Relaxed structures: Pb3Se2Te

Biaxial strain was applied to Pb3Se2Te in the (001) plane. Positive strain is tensile. Indices refer to the conventional cell of the ordered crystal (C2/m). On the cubic axes of the simpler crystal in which Se and Te aren't told apart, (001) is of the type {331}. The atoms and the rest of the lattice relaxed, so that the only stress is the imposed one.

Pb3Se2Te (C2/m), relaxed in LDA:
{"group": "C2/m", "cell": {"a": 18.99, "b": 4.353, "c": 8.7, "beta": 103.38}, "sites": [["Pb", "2a", 0, 0, 0], ["Pb", "2c", 0, 0, 0.5], ["Pb", "4i", 0.1599, 0.5, 0.8165], ["Pb", "4i", 0.1669, 0.5, 0.3449], ["Se", "4i", 0.0041, 0.5, 0.2521], ["Se", "4i", 0.1648, 0, 0.5823], ["Te", "4i", 0.1697, 0, 0.0844]]}

Pb3Se2Te (C2/m), -1% biaxial strain in the (001) plane, relaxed in LDA:
{"group": "C2/m", "cell": {"a": 18.8, "b": 4.309, "c": 8.758, "beta": 102.69}, "sites": [["Pb", "2a", 0, 0, 0], ["Pb", "2c", 0, 0, 0.5], ["Pb", "4i", 0.1597, 0.5, 0.8161], ["Pb", "4i", 0.1671, 0.5, 0.3441], ["Se", "4i", 0.0041, 0.5, 0.2521], ["Se", "4i", 0.165, 0, 0.5821], ["Te", "4i", 0.1698, 0, 0.084]]}

Pb3Se2Te (C2/m), +1% biaxial strain in the (001) plane, relaxed in LDA:
{"group": "C2/m", "cell": {"a": 19.18, "b": 4.396, "c": 8.643, "beta": 104.02}, "sites": [["Pb", "2a", 0, 0, 0], ["Pb", "2c", 0, 0, 0.5], ["Pb", "4i", 0.1601, 0.5, 0.8169], ["Pb", "4i", 0.1665, 0.5, 0.3457], ["Se", "4i", 0.004, 0.5, 0.2521], ["Se", "4i", 0.1647, 0, 0.5825], ["Te", "4i", 0.1696, 0, 0.0848]]}

Pb3Se2Te (C2/m), +2% biaxial strain in the (001) plane, relaxed in LDA:
{"group": "C2/m", "cell": {"a": 19.371, "b": 4.44, "c": 8.587, "beta": 104.71}, "sites": [["Pb", "2a", 0, 0, 0], ["Pb", "2c", 0, 0, 0.5], ["Pb", "4i", 0.1604, 0.5, 0.8173], ["Pb", "4i", 0.166, 0.5, 0.3466], ["Se", "4i", 0.0039, 0.5, 0.2521], ["Se", "4i", 0.1644, 0, 0.5827], ["Te", "4i", 0.1695, 0, 0.0853]]}

Pb3Se2Te (C2/m), +2% biaxial strain in the (001) plane, other dimensions held, relaxed in LDA:
{"group": "C2/m", "cell": {"a": 19.37, "b": 4.44, "c": 8.708, "beta": 103.64}, "sites": [["Pb", "2a", 0, 0, 0], ["Pb", "2c", 0, 0, 0.5], ["Pb", "4i", 0.1607, 0.5, 0.8169], ["Pb", "4i", 0.1656, 0.5, 0.3454], ["Se", "4i", 0.0036, 0.5, 0.2521], ["Se", "4i", 0.1644, 0, 0.5824], ["Te", "4i", 0.1692, 0, 0.0848]]}
